Relaxed structures: Ba2ZrTiO6

In Ba2ZrTiO6, every Ti atom was replaced by Nb, Sn, Hf or Pb. Each began in the structure of Ba2ZrTiO6, and the atoms and the lattice relaxed within its symmetry.

Ba2ZrHfO6 (P4/mmm), held on the lattice of Ba2ZrTiO6, relaxed in PBEsol (VASP):
{"group": "P4/mmm", "cell": {"a": 4.096, "c": 8.121}, "sites": [["Ba", "2h", 0.5, 0.5, 0.2508], ["Hf", "1b", 0, 0, 0.5], ["O", "2e", 0, 0.5, 0.5], ["O", "2f", 0, 0.5, 0], ["O", "2g", 0, 0, 0.2514], ["Zr", "1a", 0, 0, 0]]}
